Relaxed structures: TiCoSi

The amount of Au in TiCoSi was varied, by putting it in place of one Si atom (next to 6 Co and 3 Ti) in cells of 27 and 18 atoms. In each cell the atoms and the lattice relaxed.

TiCoSi (P-62m), relaxed in HSE12s:
{"group": "P-62m", "cell": {"a": 5.949, "c": 3.659}, "sites": [["Co", "3g", 0, 0.2423, 0.5], ["Si", "1a", 0, 0, 0], ["Si", "2d", "1/3", "2/3", 0.5], ["Ti", "3f", 0, 0.5669, 0]]}

Au substituting for Si (next to 6 Co and 3 Ti) in TiCoSi (P-62m), 11.1% Au, relaxed in r2SCAN:
{"group": "R3m", "cell": {"a": 10.329, "c": 11.395}, "sites": [["Au", "3a", 0, 0, 0.0008], ["Co", "9b", 0.0809, 0.1619, 0.5003], ["Co", "9b", 0.0812, 0.1624, 0.8192], ["Co", "9b", 0.0815, 0.163, 0.182], ["Si", "3a", 0, 0, 0.3408], ["Si", "3a", 0, 0, 0.6599], ["Si", "18c", 0.0002, 0.3331, 0.4996], ["Ti", "9b", 0.1862, 0.3723, 0.9995], ["Ti", "9b", 0.1872, 0.3744, 0.3332], ["Ti", "9b", 0.1885, 0.377, 0.666]]}

Au substituting for Si (next to 6 Co and 3 Ti) in TiCoSi (P-62m), 11.1% Au, relaxed in PBEsol:
{"group": "R3m", "cell": {"a": 10.292, "c": 11.333}, "sites": [["Au", "3a", 0, 0, 0.0006], ["Co", "9b", 0.0809, 0.1619, 0.5002], ["Co", "9b", 0.0811, 0.1623, 0.8196], ["Co", "9b", 0.0814, 0.1628, 0.1814], ["Si", "3a", 0, 0, 0.3407], ["Si", "3a", 0, 0, 0.66], ["Si", "18c", 0.0001, 0.3329, 0.4997], ["Ti", "9b", 0.1862, 0.3723, 0.9993], ["Ti", "9b", 0.1875, 0.375, 0.3335], ["Ti", "9b", 0.189, 0.3781, 0.6662]]}

Au substituting for Si (next to 6 Co and 3 Ti) in TiCoSi (P-62m), 11.1% Au, relaxed in HSE06:
{"group": "R3m", "cell": {"a": 10.29, "c": 11.338}, "sites": [["Au", "3a", 0, 0, 0.0015], ["Co", "9b", 0.0808, 0.1615, 0.501], ["Co", "9b", 0.0809, 0.1617, 0.8191], ["Co", "9b", 0.0813, 0.1625, 0.1835], ["Si", "3a", 0, 0, 0.3414], ["Si", "3a", 0, 0, 0.6607], ["Si", "18c", 0.0005, 0.3334, 0.4992], ["Ti", "9b", 0.1861, 0.3721, 0.9996], ["Ti", "9b", 0.1873, 0.3746, 0.332], ["Ti", "9b", 0.1889, 0.3779, 0.6652]]}

Au substituting for Si (next to 6 Co and 3 Ti) in TiCoSi (P-62m), 16.7% Au, relaxed in r2SCAN:
{"group": "P-62m", "cell": {"a": 5.957, "c": 7.701}, "sites": [["Au", "1a", 0, 0, 0], ["Co", "6i", 0, 0.2448, 0.2666], ["Si", "1b", 0, 0, 0.5], ["Si", "4h", "1/3", "2/3", 0.2495], ["Ti", "3f", 0, 0.5684, 0], ["Ti", "3g", 0, 0.5542, 0.5]]}

Au substituting for Si (next to 6 Co and 3 Ti) in TiCoSi (P-62m), 16.7% Au, relaxed in PBEsol:
{"group": "P-62m", "cell": {"a": 5.934, "c": 7.663}, "sites": [["Au", "1a", 0, 0, 0], ["Co", "6i", 0, 0.2444, 0.266], ["Si", "1b", 0, 0, 0.5], ["Si", "4h", "1/3", "2/3", 0.2496], ["Ti", "3f", 0, 0.569, 0], ["Ti", "3g", 0, 0.5551, 0.5]]}

Au substituting for Si (next to 6 Co and 3 Ti) in TiCoSi (P-62m), 16.7% Au, relaxed in HSE06:
{"group": "P-62m", "cell": {"a": 5.937, "c": 7.665}, "sites": [["Au", "1a", 0, 0, 0], ["Co", "6i", 0, 0.2451, 0.2673], ["Si", "1b", 0, 0, 0.5], ["Si", "4h", "1/3", "2/3", 0.2493], ["Ti", "3f", 0, 0.569, 0], ["Ti", "3g", 0, 0.5519, 0.5]]}

Au substituting for Si (next to 6 Co and 3 Ti) in TiCoSi (P-62m), 16.7% Au, relaxed in HSE12s:
{"group": "P-62m", "cell": {"a": 5.948, "c": 7.6}, "sites": [["Au", "1a", 0, 0, 0], ["Co", "6i", 0, 0.2446, 0.268], ["Si", "1b", 0, 0, 0.5], ["Si", "4h", "1/3", "2/3", 0.2495], ["Ti", "3f", 0, 0.5679, 0], ["Ti", "3g", 0, 0.5601, 0.5]]}
